Relaxed structures: Pd4InGaAl4

A uniaxial stress strained Pd4InGaAl4 along [001]. Positive strain is tensile. Indices refer to the conventional cell of the ordered crystal (C2/m). On the hexagonal axes of the simpler crystal in which In and Ga aren't told apart, [001] is of the type <10-10>. The atoms and the rest of the lattice relaxed, so that the only stress is the imposed one.

Pd4InGaAl4 (C2/m), relaxed in SOGGA (VASP):
{"group": "C2/m", "cell": {"a": 12.706, "b": 4.278, "c": 7.456, "beta": 125.85}, "sites": [["Al", "4i", 0.1762, 0.5, 0.3477], ["Al", "4i", 0.1784, 0, 0.8403], ["Ga", "2d", 0, 0.5, 0.5], ["In", "2a", 0, 0, 0], ["Pd", "4i", 0.0802, 0.5, 0.9002], ["Pd", "4i", 0.0811, 0, 0.4233]]}

Pd4InGaAl4 (C2/m), relaxed in r2SCAN+SOC (our DFT code):
{"group": "C2/m", "cell": {"a": 12.781, "b": 4.302, "c": 7.495, "beta": 125.82}, "sites": [["Al", "4i", 0.176, 0.5, 0.3483], ["Al", "4i", 0.1783, 0, 0.84], ["Ga", "2d", 0, 0.5, 0.5], ["In", "2a", 0, 0, 0], ["Pd", "4i", 0.0817, 0.5, 0.9015], ["Pd", "4i", 0.0828, 0, 0.4251]]}

Pd4InGaAl4 (C2/m), relaxed in HISS (our DFT code):
{"group": "C2/m", "cell": {"a": 12.739, "b": 4.301, "c": 7.492, "beta": 125.93}, "sites": [["Al", "4i", 0.1759, 0.5, 0.3486], ["Al", "4i", 0.1781, 0, 0.8395], ["Ga", "2d", 0, 0.5, 0.5], ["In", "2a", 0, 0, 0], ["Pd", "4i", 0.0805, 0.5, 0.9007], ["Pd", "4i", 0.0819, 0, 0.4241]]}

Pd4InGaAl4 (C2/m), -1% uniaxial strain along [001], relaxed in r2SCAN (our DFT code):
{"group": "C2/m", "cell": {"a": 12.749, "b": 4.318, "c": 7.422, "beta": 125.4}, "sites": [["Al", "4i", 0.1761, 0.5, 0.3488], ["Al", "4i", 0.1784, 0, 0.8413], ["Ga", "2d", 0, 0.5, 0.5], ["In", "2a", 0, 0, 0], ["Pd", "4i", 0.0822, 0.5, 0.9029], ["Pd", "4i", 0.0833, 0, 0.4258]]}

Pd4InGaAl4 (C2/m), -1% uniaxial strain along [001], relaxed in PBEsol (our DFT code):
{"group": "C2/m", "cell": {"a": 12.705, "b": 4.304, "c": 7.401, "beta": 125.43}, "sites": [["Al", "4i", 0.1759, 0.5, 0.3482], ["Al", "4i", 0.1783, 0, 0.8415], ["Ga", "2d", 0, 0.5, 0.5], ["In", "2a", 0, 0, 0], ["Pd", "4i", 0.0814, 0.5, 0.9021], ["Pd", "4i", 0.0825, 0, 0.4251]]}

Pd4InGaAl4 (C2/m), -1% uniaxial strain along [001], relaxed in SOGGA (VASP):
{"group": "C2/m", "cell": {"a": 12.671, "b": 4.294, "c": 7.382, "beta": 125.44}, "sites": [["Al", "4i", 0.1762, 0.5, 0.3483], ["Al", "4i", 0.1785, 0, 0.8418], ["Ga", "2d", 0, 0.5, 0.5], ["In", "2a", 0, 0, 0], ["Pd", "4i", 0.0805, 0.5, 0.9016], ["Pd", "4i", 0.0814, 0, 0.4239]]}

Pd4InGaAl4 (C2/m), -1% uniaxial strain along [001], relaxed in HSE06 (our DFT code):
{"group": "C2/m", "cell": {"a": 12.739, "b": 4.324, "c": 7.438, "beta": 125.53}, "sites": [["Al", "4i", 0.176, 0.5, 0.3491], ["Al", "4i", 0.1784, 0, 0.841], ["Ga", "2d", 0, 0.5, 0.5], ["In", "2a", 0, 0, 0], ["Pd", "4i", 0.0813, 0.5, 0.902], ["Pd", "4i", 0.0827, 0, 0.4252]]}

Pd4InGaAl4 (C2/m), -1% uniaxial strain along [001], relaxed in HISS (our DFT code):
{"group": "C2/m", "cell": {"a": 12.709, "b": 4.315, "c": 7.417, "beta": 125.52}, "sites": [["Al", "4i", 0.1759, 0.5, 0.349], ["Al", "4i", 0.1782, 0, 0.8408], ["Ga", "2d", 0, 0.5, 0.5], ["In", "2a", 0, 0, 0], ["Pd", "4i", 0.0809, 0.5, 0.9019], ["Pd", "4i", 0.0823, 0, 0.4247]]}

Pd4InGaAl4 (C2/m), -2% uniaxial strain along [001], relaxed in r2SCAN (our DFT code):
{"group": "C2/m", "cell": {"a": 12.717, "b": 4.333, "c": 7.347, "beta": 124.97}, "sites": [["Al", "4i", 0.1761, 0.5, 0.3495], ["Al", "4i", 0.1786, 0, 0.8428], ["Ga", "2d", 0, 0.5, 0.5], ["In", "2a", 0, 0, 0], ["Pd", "4i", 0.0826, 0.5, 0.9043], ["Pd", "4i", 0.0838, 0, 0.4266]]}

Pd4InGaAl4 (C2/m), -2% uniaxial strain along [001], relaxed in PBEsol (our DFT code):
{"group": "C2/m", "cell": {"a": 12.673, "b": 4.319, "c": 7.326, "beta": 125.01}, "sites": [["Al", "4i", 0.176, 0.5, 0.3489], ["Al", "4i", 0.1784, 0, 0.8431], ["Ga", "2d", 0, 0.5, 0.5], ["In", "2a", 0, 0, 0], ["Pd", "4i", 0.0818, 0.5, 0.9036], ["Pd", "4i", 0.083, 0, 0.4259]]}

Pd4InGaAl4 (C2/m), -2% uniaxial strain along [001], relaxed in SOGGA (VASP):
{"group": "C2/m", "cell": {"a": 12.638, "b": 4.31, "c": 7.307, "beta": 125.02}, "sites": [["Al", "4i", 0.1762, 0.5, 0.3491], ["Al", "4i", 0.1786, 0, 0.8433], ["Ga", "2d", 0, 0.5, 0.5], ["In", "2a", 0, 0, 0], ["Pd", "4i", 0.0809, 0.5, 0.9029], ["Pd", "4i", 0.0819, 0, 0.4247]]}

Pd4InGaAl4 (C2/m), -2% uniaxial strain along [001], relaxed in HSE06 (our DFT code):
{"group": "C2/m", "cell": {"a": 12.712, "b": 4.338, "c": 7.363, "beta": 125.11}, "sites": [["Al", "4i", 0.1761, 0.5, 0.3495], ["Al", "4i", 0.1785, 0, 0.8424], ["Ga", "2d", 0, 0.5, 0.5], ["In", "2a", 0, 0, 0], ["Pd", "4i", 0.0817, 0.5, 0.9034], ["Pd", "4i", 0.0832, 0, 0.4259]]}

Pd4InGaAl4 (C2/m), -2% uniaxial strain along [001], relaxed in HISS (our DFT code):
{"group": "C2/m", "cell": {"a": 12.682, "b": 4.328, "c": 7.342, "beta": 125.11}, "sites": [["Al", "4i", 0.176, 0.5, 0.3495], ["Al", "4i", 0.1784, 0, 0.8422], ["Ga", "2d", 0, 0.5, 0.5], ["In", "2a", 0, 0, 0], ["Pd", "4i", 0.0813, 0.5, 0.9032], ["Pd", "4i", 0.0828, 0, 0.4254]]}

Pd4InGaAl4 (C2/m), -3% uniaxial strain along [001], relaxed in r2SCAN (our DFT code):
{"group": "C2/m", "cell": {"a": 12.686, "b": 4.348, "c": 7.272, "beta": 124.52}, "sites": [["Al", "4i", 0.1762, 0.5, 0.3503], ["Al", "4i", 0.1788, 0, 0.8444], ["Ga", "2d", 0, 0.5, 0.5], ["In", "2a", 0, 0, 0], ["Pd", "4i", 0.0831, 0.5, 0.9057], ["Pd", "4i", 0.0843, 0, 0.4275]]}

Pd4InGaAl4 (C2/m), -3% uniaxial strain along [001], relaxed in PBEsol (our DFT code):
{"group": "C2/m", "cell": {"a": 12.642, "b": 4.335, "c": 7.251, "beta": 124.55}, "sites": [["Al", "4i", 0.176, 0.5, 0.3498], ["Al", "4i", 0.1786, 0, 0.8447], ["Ga", "2d", 0, 0.5, 0.5], ["In", "2a", 0, 0, 0], ["Pd", "4i", 0.0823, 0.5, 0.9051], ["Pd", "4i", 0.0836, 0, 0.4269]]}

Pd4InGaAl4 (C2/m), -3% uniaxial strain along [001], relaxed in SOGGA (VASP):
{"group": "C2/m", "cell": {"a": 12.607, "b": 4.325, "c": 7.233, "beta": 124.58}, "sites": [["Al", "4i", 0.1763, 0.5, 0.35], ["Al", "4i", 0.1788, 0, 0.845], ["Ga", "2d", 0, 0.5, 0.5], ["In", "2a", 0, 0, 0], ["Pd", "4i", 0.0813, 0.5, 0.9043], ["Pd", "4i", 0.0824, 0, 0.4256]]}

Pd4InGaAl4 (C2/m), -3% uniaxial strain along [001], relaxed in r2SCAN+SOC (our DFT code):
{"group": "C2/m", "cell": {"a": 12.687, "b": 4.346, "c": 7.27, "beta": 124.52}, "sites": [["Al", "4i", 0.1762, 0.5, 0.3502], ["Al", "4i", 0.1788, 0, 0.8444], ["Ga", "2d", 0, 0.5, 0.5], ["In", "2a", 0, 0, 0], ["Pd", "4i", 0.083, 0.5, 0.9057], ["Pd", "4i", 0.0842, 0, 0.4274]]}

Pd4InGaAl4 (C2/m), -3% uniaxial strain along [001], relaxed in HSE06 (our DFT code):
{"group": "C2/m", "cell": {"a": 12.684, "b": 4.352, "c": 7.287, "beta": 124.68}, "sites": [["Al", "4i", 0.1761, 0.5, 0.3501], ["Al", "4i", 0.1787, 0, 0.8439], ["Ga", "2d", 0, 0.5, 0.5], ["In", "2a", 0, 0, 0], ["Pd", "4i", 0.0822, 0.5, 0.9048], ["Pd", "4i", 0.0837, 0, 0.4268]]}

Pd4InGaAl4 (C2/m), -3% uniaxial strain along [001], relaxed in HISS (our DFT code):
{"group": "C2/m", "cell": {"a": 12.653, "b": 4.341, "c": 7.267, "beta": 124.67}, "sites": [["Al", "4i", 0.1761, 0.5, 0.3501], ["Al", "4i", 0.1786, 0, 0.8437], ["Ga", "2d", 0, 0.5, 0.5], ["In", "2a", 0, 0, 0], ["Pd", "4i", 0.0818, 0.5, 0.9045], ["Pd", "4i", 0.0833, 0, 0.4262]]}

Pd4InGaAl4 (C2/m), -3% uniaxial strain along [001], other dimensions held, relaxed in r2SCAN (our DFT code):
{"group": "C2/m", "cell": {"a": 12.655, "b": 4.303, "c": 7.272, "beta": 125.0}, "sites": [["Al", "4i", 0.1762, 0.5, 0.3498], ["Al", "4i", 0.1786, 0, 0.8438], ["Ga", "2d", 0, 0.5, 0.5], ["In", "2a", 0, 0, 0], ["Pd", "4i", 0.083, 0.5, 0.9056], ["Pd", "4i", 0.0839, 0, 0.4271]]}

Pd4InGaAl4 (C2/m), -3% uniaxial strain along [001], other dimensions held, relaxed in PBEsol (our DFT code):
{"group": "C2/m", "cell": {"a": 12.61, "b": 4.287, "c": 7.251, "beta": 125.02}, "sites": [["Al", "4i", 0.1761, 0.5, 0.3493], ["Al", "4i", 0.1785, 0, 0.8441], ["Ga", "2d", 0, 0.5, 0.5], ["In", "2a", 0, 0, 0], ["Pd", "4i", 0.0823, 0.5, 0.9049], ["Pd", "4i", 0.0833, 0, 0.4265]]}

Pd4InGaAl4 (C2/m), -3% uniaxial strain along [001], other dimensions held, relaxed in SOGGA (VASP):
{"group": "C2/m", "cell": {"a": 12.577, "b": 4.278, "c": 7.233, "beta": 125.03}, "sites": [["Al", "4i", 0.1764, 0.5, 0.3495], ["Al", "4i", 0.1787, 0, 0.8444], ["Ga", "2d", 0, 0.5, 0.5], ["In", "2a", 0, 0, 0], ["Pd", "4i", 0.0814, 0.5, 0.9042], ["Pd", "4i", 0.0822, 0, 0.4253]]}

Pd4InGaAl4 (C2/m), -3% uniaxial strain along [001], other dimensions held, relaxed in HSE06 (our DFT code):
{"group": "C2/m", "cell": {"a": 12.638, "b": 4.31, "c": 7.288, "beta": 125.11}, "sites": [["Al", "4i", 0.1762, 0.5, 0.3498], ["Al", "4i", 0.1786, 0, 0.8434], ["Ga", "2d", 0, 0.5, 0.5], ["In", "2a", 0, 0, 0], ["Pd", "4i", 0.0821, 0.5, 0.9046], ["Pd", "4i", 0.0833, 0, 0.4263]]}

Pd4InGaAl4 (C2/m), -3% uniaxial strain along [001], other dimensions held, relaxed in HISS (our DFT code):
{"group": "C2/m", "cell": {"a": 12.608, "b": 4.301, "c": 7.267, "beta": 125.1}, "sites": [["Al", "4i", 0.1761, 0.5, 0.3498], ["Al", "4i", 0.1785, 0, 0.8433], ["Ga", "2d", 0, 0.5, 0.5], ["In", "2a", 0, 0, 0], ["Pd", "4i", 0.0817, 0.5, 0.9044], ["Pd", "4i", 0.0829, 0, 0.4258]]}
